Relaxed structures: Pb2CdSnSe4

In Pb2CdSnSe4, every Cd atom was replaced by Zn or Hg. Each began in the structure of Pb2CdSnSe4, and the atoms and the lattice relaxed within its symmetry.

Pb2CdSnSe4 (R-3m), relaxed in HSE06:
{"group": "R-3m", "cell": {"a": 4.254, "c": 41.606}, "sites": [["Cd", "3a", 0, 0, 0], ["Pb", "6c", 0, 0, 0.2523], ["Se", "6c", 0, 0, 0.1251], ["Se", "6c", 0, 0, 0.3698], ["Sn", "3b", 0, 0, 0.5]]}

Pb2CdSnSe4 (R-3m), relaxed in r2SCAN+rVV10:
{"group": "R-3m", "cell": {"a": 4.23, "c": 41.442}, "sites": [["Cd", "3a", 0, 0, 0], ["Pb", "6c", 0, 0, 0.2523], ["Se", "6c", 0, 0, 0.1252], ["Se", "6c", 0, 0, 0.3697], ["Sn", "3b", 0, 0, 0.5]]}

Pb2ZnSnSe4 (R-3m), unstable to distortion according to a learned potential, relaxed in PBEsol:
{"group": "R-3m", "cell": {"a": 4.13, "c": 40.895}, "sites": [["Pb", "6c", 0, 0, 0.2545], ["Se", "6c", 0, 0, 0.1242], ["Se", "6c", 0, 0, 0.3659], ["Sn", "3b", 0, 0, 0.5], ["Zn", "3a", 0, 0, 0]]}

Pb2ZnSnSe4 (R-3m), unstable to distortion according to a learned potential, relaxed in r2SCAN:
{"group": "R-3m", "cell": {"a": 4.172, "c": 41.457}, "sites": [["Pb", "6c", 0, 0, 0.2544], ["Se", "6c", 0, 0, 0.1242], ["Se", "6c", 0, 0, 0.3663], ["Sn", "3b", 0, 0, 0.5], ["Zn", "3a", 0, 0, 0]]}

Pb2HgSnSe4 (R-3m), unstable to distortion according to a learned potential, relaxed in PBEsol:
{"group": "R-3m", "cell": {"a": 4.231, "c": 40.877}, "sites": [["Hg", "3a", 0, 0, 0], ["Pb", "6c", 0, 0, 0.2523], ["Se", "6c", 0, 0, 0.1254], ["Se", "6c", 0, 0, 0.3705], ["Sn", "3b", 0, 0, 0.5]]}

Pb2HgSnSe4 (R-3m), unstable to distortion according to a learned potential, relaxed in r2SCAN:
{"group": "R-3m", "cell": {"a": 4.278, "c": 41.446}, "sites": [["Hg", "3a", 0, 0, 0], ["Pb", "6c", 0, 0, 0.2523], ["Se", "6c", 0, 0, 0.1254], ["Se", "6c", 0, 0, 0.3709], ["Sn", "3b", 0, 0, 0.5]]}

Pb2HgSnSe4 (R-3m), unstable to distortion according to a learned potential, relaxed in r2SCAN+rVV10:
{"group": "R-3m", "cell": {"a": 4.254, "c": 41.163}, "sites": [["Hg", "3a", 0, 0, 0], ["Pb", "6c", 0, 0, 0.2524], ["Se", "6c", 0, 0, 0.1254], ["Se", "6c", 0, 0, 0.3708], ["Sn", "3b", 0, 0, 0.5]]}

Pb2ZnSnSe4 (R-3m), held on the lattice of Pb2CdSnSe4, relaxed in HSE06:
{"group": "R-3m", "cell": {"a": 4.253, "c": 41.614}, "sites": [["Pb", "6c", 0, 0, 0.2542], ["Se", "6c", 0, 0, 0.1241], ["Se", "6c", 0, 0, 0.3666], ["Sn", "3b", 0, 0, 0.5], ["Zn", "3a", 0, 0, 0]]}

Pb2ZnSnSe4 (R-3m), held on the lattice of Pb2CdSnSe4, relaxed in PBEsol:
{"group": "R-3m", "cell": {"a": 4.209, "c": 41.107}, "sites": [["Pb", "6c", 0, 0, 0.2544], ["Se", "6c", 0, 0, 0.1241], ["Se", "6c", 0, 0, 0.3661], ["Sn", "3b", 0, 0, 0.5], ["Zn", "3a", 0, 0, 0]]}

Pb2ZnSnSe4 (R-3m), held on the lattice of Pb2CdSnSe4, relaxed in r2SCAN:
{"group": "R-3m", "cell": {"a": 4.253, "c": 41.69}, "sites": [["Pb", "6c", 0, 0, 0.2543], ["Se", "6c", 0, 0, 0.1242], ["Se", "6c", 0, 0, 0.3664], ["Sn", "3b", 0, 0, 0.5], ["Zn", "3a", 0, 0, 0]]}
